Tetragonal TiSnS4 from first principles

This crystal was modelled from TiSnO4 (I-4m2) by replacing O by S.

PBE: plane-wave DFT (VASP), gave the structure
PBE0: hybrid DFT (VASP), at the PBE geometry
r2SCAN: meta-GGA DFT (GPAW), at the PBE geometry
PBEsol: plane-wave DFT (GPAW), relaxed for itself

Computing times, on virtual CPUs of a shared server
Method | k-points | One run
PBE (VASP) | 5×5×5 | not given
PBEsol (GPAW) | 5×5×5 | 1.8 min on 2 CPUs
r2SCAN (GPAW) | 5×5×5 | 7 min on 2 CPUs
PBE0 (VASP) | 3×3×3 | not given
One run is the wall time to compute the 6-atom cell from scratch, at fixed geometry with those k-points, plus any analysis of its bands, orbitals and charges, which differs between methods.

A machine-learned potential finds that this structure, once disturbed, distorts and gains at least 17 meV per atom. The PBE0 k-mesh misses a band edge, which was reached by a step of 0.29 eV along the PBE bands. The formation energy's elemental references include the S8 molecule. In PBE, the conduction edge lies off the points of symmetry and was only roughly located, which at times puts the electron mass 10% or more off. In PBE, the valence edge lies off the points of symmetry and was only roughly located, which at times puts the hole mass 10% or more off.

The crystal is tetragonal (I-4m2). Its primitive cell in extended XYZ format, in Å:
6
Lattice="0 -4.9279 0 -4.9279 0 0 2.464 -2.464 -6.0521" pbc="T T T"
S -2.464 -4.928 -5.401
S -2.464 -2.464 -3.517
S -2.464 -4.928 -0.651
S 0 -4.928 -2.536
Ti -2.464 -4.928 -3.026
Sn 0 0 0

Ti has 6 S at 2.37 to 2.51 Å; Sn has 6 S at 2.54 to 2.55 Å.

Band gap (eV): PBE gives 0.47, PBE0 gives 2.01, r2SCAN gives 0.67, PBEsol gives 0.44
Formation energy (eV/atom): PBE gives −0.632, PBEsol gives −0.698
Volume per atom (Å³): PBE gives 24.50, PBEsol gives 23.62
Harmonic-mean electron mass (m_e): PBE gives 0.577
Harmonic-mean hole mass (m_e): PBE gives 1.16, PBEsol gives 1.16
Highest TO phonon at Γ (cm⁻¹): PBE gives 359

In PBE the gap is nearly direct; the valence edge is mainly S p; the conduction edge is mainly Ti d.

At 0 K, PBE finds it unstable, with imaginary vibration at the zone centre (down to 56i cm⁻¹).